Zn2Ga4SeS7 (Pm)

Zn2Ga4SeS7 was modelled from ZnIn2Se4 (R3m) by replacing In by Ga, then replacing 87.5% of the Se by S in an ordered pattern.

We optimised the atoms and lattice with plane-wave rev-vdW-DF2 in VASP, keeping the symmetry. We then ran the hybrid HSE06+D3(BJ) (VASP) and r2SCAN+D3(BJ) (VASP) on the result.

Computing times, on virtual CPUs of a shared Intel Xeon server
Method | k-points | One run
rev-vdW-DF2 (VASP) | 8×5×3 | 3.1 min on 8 CPUs
r2SCAN+D3(BJ) (VASP) | 8×5×3 | 7.7 min on 8 CPUs
HSE06+D3(BJ) (VASP) | 5×3×2 | 27 min on 16 CPUs
One run is the wall time to compute the 14-atom cell from scratch, at fixed geometry with those k-points, plus any analysis of its bands, orbitals and charges, which differs between methods.

The formation energy's elemental references include the S8 molecule.

The crystal is monoclinic (Pm). Its primitive cell in extended XYZ format, in Å:
14
Lattice="-3.7247 0 0 0 -6.4396 0.0027 0 2.1415 12.083" pbc="T T T"
Zn 0 -4.295 11.996
Zn -1.862 -3.229 0.167
S 0 0.003 3.611
S -1.862 -3.22 3.611
S -1.862 -5.411 0.683
S 0 -2.108 0.744
S -1.862 1.072 6.829
S 0 -2.153 6.824
S 0 -4.297 9.441
Se -1.862 -1.077 9.555
Ga 0 0.022 8.26
Ga -1.862 -3.248 8.257
Ga -1.862 -5.364 4.56
Ga 0 -2.148 4.564

Band gap (eV): rev-vdW-DF2 gives 0.02, HSE06+D3(BJ) gives 0.72, r2SCAN+D3(BJ) gives 0.14
Formation energy (eV/atom): rev-vdW-DF2 gives −0.682
Volume per atom (Å³): rev-vdW-DF2 gives 20.70

The rev-vdW-DF2 gap is so narrow that the bands may be crossed or inverted.